Relaxed structures: La2Ti2O7

In La2Ti2O7, every Ti atom was replaced by Si, Nb or Hf. Each began in the structure of La2Ti2O7, and the atoms and the lattice relaxed within its symmetry.

La2Ti2O7 (C2/m), relaxed in PBEsol (VASP):
{"group": "C2/m", "cell": {"a": 7.396, "b": 9.563, "c": 5.147, "beta": 101.2}, "sites": [["La", "4g", 0, 0.3016, 0], ["O", "2c", 0, 0, 0.5], ["O", "4i", 0.1008, 0.5, 0.2748], ["O", "8j", 0.2429, 0.1562, 0.2198], ["Ti", "4i", 0.2308, 0, 0.4162]]}

La2Nb2O7 (C2/m), relaxed in PBEsol (VASP):
{"group": "C2/m", "cell": {"a": 6.833, "b": 10.337, "c": 5.437, "beta": 100.91}, "sites": [["La", "4g", 0, 0.3185, 0], ["Nb", "4i", 0.2492, 0, 0.3814], ["O", "2c", 0, 0, 0.5], ["O", "4i", 0.0609, 0.5, 0.288], ["O", "8j", 0.2218, 0.1644, 0.2171]]}

La2Hf2O7 (C2/m), relaxed in PBEsol (VASP):
{"group": "C2/m", "cell": {"a": 7.053, "b": 10.034, "c": 5.595, "beta": 100.68}, "sites": [["Hf", "4i", 0.2461, 0.5, 0.6005], ["La", "4g", 0, 0.3084, 0], ["O", "2c", 0, 0, 0.5], ["O", "4i", 0.057, 0.5, 0.2822], ["O", "8j", 0.2307, 0.1632, 0.2039]]}

La2Nb2O7 (C2/m), held on the lattice of La2Ti2O7, relaxed in r2SCAN (VASP):
{"group": "C2/m", "cell": {"a": 7.474, "b": 9.589, "c": 5.164, "beta": 101.16}, "sites": [["La", "4g", 0, 0.2952, 0], ["Nb", "4i", 0.2322, 0, 0.3951], ["O", "2c", 0, 0, 0.5], ["O", "4i", 0.1125, 0.5, 0.2582], ["O", "8j", 0.2369, 0.3253, 0.7541]]}

La2Nb2O7 (C2/m), held on the lattice of La2Ti2O7, relaxed in PBEsol (VASP):
{"group": "C2/m", "cell": {"a": 7.396, "b": 9.563, "c": 5.147, "beta": 101.2}, "sites": [["La", "4g", 0, 0.2964, 0], ["Nb", "4i", 0.234, 0, 0.3939], ["O", "2c", 0, 0, 0.5], ["O", "4i", 0.1071, 0.5, 0.2613], ["O", "8j", 0.2384, 0.3242, 0.7554]]}
